Relaxed structures: Sc6RuSe2

In Sc6RuSe2, a fraction x of the Se atoms was replaced by Te. Every composition used one cell of 9 atoms with 2 of these sites, and the atoms and the lattice relaxed.

Sc6RuSe2 (P-62m), relaxed in MS-B86bl (VASP):
{"group": "P-62m", "cell": {"a": 7.51, "c": 3.769}, "sites": [["Ru", "1a", 0, 0, 0], ["Sc", "3f", 0, 0.6017, 0], ["Sc", "3g", 0, 0.2481, 0.5], ["Se", "2d", "1/3", "2/3", 0.5]]}

Sc6RuTeSe (P-6), relaxed in PBEsol (VASP):
{"group": "P-6", "cell": {"a": 7.534, "c": 3.724}, "sites": [["Ru", "1a", 0, 0, 0], ["Sc", "3j", 0.0136, 0.6104, 0], ["Sc", "3k", 0.0039, 0.2458, 0.5], ["Se", "1d", "1/3", "2/3", 0.5], ["Te", "1f", "2/3", "1/3", 0.5]]}

Sc6RuTeSe (P-6), relaxed in MS-B86bl (VASP):
{"group": "P-6", "cell": {"a": 7.663, "c": 3.8}, "sites": [["Ru", "1a", 0, 0, 0], ["Sc", "3j", 0.0123, 0.6117, 0], ["Sc", "3k", 0.0022, 0.2438, 0.5], ["Se", "1d", "1/3", "2/3", 0.5], ["Te", "1f", "2/3", "1/3", 0.5]]}

Sc6RuTe2 (P-62m), relaxed in r2SCAN (VASP):
{"group": "P-62m", "cell": {"a": 7.743, "c": 3.847}, "sites": [["Ru", "1a", 0, 0, 0], ["Sc", "3f", 0, 0.6129, 0], ["Sc", "3g", 0, 0.2379, 0.5], ["Te", "2d", "1/3", "2/3", 0.5]]}

Sc6RuTe2 (P-62m), relaxed in PBEsol (VASP):
{"group": "P-62m", "cell": {"a": 7.668, "c": 3.772}, "sites": [["Ru", "1a", 0, 0, 0], ["Sc", "3f", 0, 0.611, 0], ["Sc", "3g", 0, 0.2395, 0.5], ["Te", "2d", "1/3", "2/3", 0.5]]}

Sc6RuTe2 (P-62m), relaxed in MS-B86bl (VASP):
{"group": "P-62m", "cell": {"a": 7.787, "c": 3.841}, "sites": [["Ru", "1a", 0, 0, 0], ["Sc", "3f", 0, 0.6099, 0], ["Sc", "3g", 0, 0.24, 0.5], ["Te", "2d", "1/3", "2/3", 0.5]]}
